Relaxed structures: InGaAl2P4

Films of InGaAl2P4 with (11-20) faces were cut to different thicknesses. Each has the bulk's composition, and bare surfaces. Indices refer to the conventional cell of the ordered crystal (P3m1). The in-plane lattice was held at the bulk's, and all atoms relaxed.

The (11-20) surface of InGaAl2P4 (P3m1), 3.9 Å film, relaxed in PBEsol (VASP):
16
Lattice="12.9353 0 0 0 6.792 0 0 0 14.9607" pbc="T T F"
P 1.085 5.658 6.138
P 10.516 1.032 6.375
P 4.171 1.13 6.371
P 7.353 5.763 6.375
Al 3.165 5.977 7.113
In 12.875 0.819 7.167
Al 6.313 0.863 7.192
Ga 9.498 5.926 7.191
Ga 9.498 2.53 7.769
Al 3.165 2.581 7.847
In 12.875 4.215 7.794
Al 6.313 4.259 7.769
P 7.353 2.367 8.586
P 10.516 4.428 8.586
P 4.171 4.526 8.59
P 1.085 2.262 8.823

The (11-20) surface of InGaAl2P4 (P3m1), 5.9 Å film, relaxed in PBEsol (VASP):
24
Lattice="12.9353 0 0 0 6.792 0 0 0 16.9214" pbc="T T F"
P 1.008 5.451 6.159
P 10.374 1.265 6.344
P 4.119 1.258 6.364
P 7.277 5.56 6.376
In 12.798 0.788 6.719
Al 6.31 0.799 6.916
Al 3.141 6.015 6.873
Ga 9.459 6.018 6.923
P 1.05 2.212 8.461
Al 3.463 2.196 8.461
Ga 9.753 2.203 8.461
P 7.325 2.302 8.461
P 4.144 4.538 8.461
P 10.509 4.526 8.461
In 0.199 4.601 8.461
Al 6.573 4.621 8.461
Al 6.31 0.799 10.005
Al 3.141 6.015 10.048
Ga 9.459 6.018 9.998
In 12.798 0.788 10.202
P 7.277 5.56 10.545
P 4.119 1.258 10.557
P 10.374 1.265 10.578
P 1.008 5.451 10.762

The (11-20) surface of InGaAl2P4 (P3m1), 7.8 Å film, relaxed in PBEsol (VASP):
32
Lattice="12.9353 0 0 0 6.792 0 0 0 18.8821" pbc="T T F"
P 1.014 5.504 6.08
P 4.113 1.23 6.389
P 10.362 1.221 6.38
P 7.26 5.594 6.388
In 12.775 0.767 6.818
Al 3.093 6.03 6.969
Ga 9.414 6.018 7.04
Al 6.269 0.776 7.058
In 0.113 4.558 8.263
Al 3.408 2.245 8.387
Ga 9.713 2.24 8.408
Al 6.536 4.573 8.381
P 1.024 2.227 8.473
P 7.311 2.298 8.509
P 4.132 4.538 8.474
P 10.477 4.517 8.478
P 4.132 1.142 10.408
P 10.477 1.121 10.404
P 1.024 5.623 10.409
P 7.311 5.694 10.373
Al 6.536 1.177 10.502
Al 3.408 5.641 10.495
Ga 9.713 5.636 10.474
In 0.113 1.162 10.619
Ga 9.414 2.622 11.842
Al 6.269 4.173 11.824
Al 3.093 2.634 11.914
In 12.775 4.163 12.064
P 7.26 2.198 12.494
P 4.113 4.626 12.494
P 10.362 4.617 12.502
P 1.014 2.108 12.802

The (11-20) surface of InGaAl2P4 (P3m1), 9.8 Å film, relaxed in PBEsol (VASP):
40
Lattice="12.9353 0 0 0 6.792 0 0 0 20.8428" pbc="T T F"
P 0.998 5.478 6.082
P 4.099 1.232 6.401
P 10.332 1.227 6.39
P 7.242 5.576 6.424
In 12.752 0.755 6.743
Al 6.253 0.769 7.05
Al 3.074 6.032 6.959
Ga 9.394 6.023 7.047
In 0.1 4.57 8.292
P 1.021 2.243 8.353
Al 3.403 2.24 8.411
Ga 9.695 2.234 8.435
Al 6.522 4.575 8.432
P 7.302 2.307 8.482
P 4.121 4.531 8.461
P 10.466 4.509 8.474
P 10.44 1.147 10.421
In 0.061 1.169 10.421
P 4.132 1.155 10.421
Al 6.53 1.152 10.421
P 0.997 5.626 10.421
Al 3.372 5.669 10.421
P 7.296 5.665 10.421
Ga 9.694 5.662 10.421
Al 3.403 2.24 12.431
Ga 9.695 2.234 12.407
P 7.302 2.307 12.361
P 4.121 4.531 12.382
P 10.466 4.509 12.368
Al 6.522 4.575 12.411
P 1.021 2.243 12.489
In 0.1 4.57 12.551
Al 6.253 0.769 13.793
Ga 9.394 6.023 13.796
Al 3.074 6.032 13.883
In 12.752 0.755 14.1
P 4.099 1.232 14.442
P 7.242 5.576 14.419
P 10.332 1.227 14.453
P 0.998 5.478 14.761
